Ag2Mn3BiO8 (R-3m)

The starting structure is that of Li2Co3BiO8 (R-3m), with Co replaced by Mn, and Li replaced by Ag.

VASP relaxed the atoms and the lattice in PBE+U, with PBE PAW potentials (O, Mn_pv, Ag, Bi), a 520 eV cutoff, Gaussian smearing of 0.05 eV, U = 3.9 eV on Mn d and 5×5×5 k-points along the computed cell's own vectors. r2SCAN was run once at that geometry, with no U, from the same starting spins. The spins are collinear and spin–orbit coupling is left out, so no moment has an orbital part. An atom's moment is the part within a sphere round it, so the atoms' moments needn't add up to the cell's. In a test, such moments on V to Ni lay typically 0.2 to 0.4 μB from measured ordered moments. In a test, a search of spin orders like the one below ended with antiparallel spins for three in four known antiferromagnets, and with parallel ones for seven in eight ferromagnets.

Computing times, on virtual CPUs of a shared Intel Xeon server
Method | k-points | Work | Runs | Total CPU time
PBE+U (VASP) | 5×5×5 | 1 cell of 14 atoms, relaxed | 6 | 3.2 h
r2SCAN (VASP) | 5×5×5 | 1 cell of 14 atoms, fixed geometry | 1 | 38 min
A total includes any relaxation, mostly from another method's geometry, and further runs for band edges, spin states, other properties or references, whose cells and meshes can differ.

A machine-learned potential finds that the relaxed structure, once disturbed, distorts and gains about 10 meV per atom or more. In a metal, r2SCAN tends to overstate moments. The PBE+U formation energy is against the pure elements, each relaxed by the same method but with no U on Mn. It includes the fitted corrections of Wang et al. (2021) that the Materials Project uses: −0.687 eV for each O and −1.668 eV for each Mn. In a test on known compounds, such values lay typically 0.05 eV per atom from measured enthalpies, and over 0.18 in one case of ten. It doesn't show whether the crystal is stable against other compounds.

The crystal is trigonal, R-3m (No. 166, hexagonal axes), with a = 6.083 Å, c = 16.947 Å. These and the sites are of the conventional cell, and the computed one has 14 atoms.

Element | Site | Position | Spin moment in PBE+U (μB) | Spin moment in r2SCAN (μB)
O | 18h | 0.1830, 0.3660, 0.0616 | −0.10 | −0.02
O | 6c | 0, 0, 0.2703 | −0.16 | −0.07
Mn | 9e | 0, 1/2, 0 | 3.62 | 3.33
Ag | 6c | 0, 0, 0.1393 | −0.07 | −0.02
Bi | 3b | 0, 0, 1/2 | 0.05 | 0.05

Net spin moment of the 14-atom cell: PBE+U gives 10.00 μB, r2SCAN gives 10.00 μB
Formation energy: PBE+U gives −1.452 eV/atom
Volume: PBE+U gives 12.93 Å³ per atom

In PBE+U the state given has parallel spins, and no gap or one of under 0.1 eV. Its spins started with sizes of 5 μB on Mn. The crystal was first relaxed from a start with parallel spins, and two other patterns of signs were then tried at that geometry. The first state is the one given. The nearest other had antiparallel spins that cancel, and lay 26 meV per atom of Mn above it. An order that wasn't tried may lie lower. The relaxation kept the symmetry of the atoms and their starting spins. Any distortions of under 0.02 Å were then averaged out.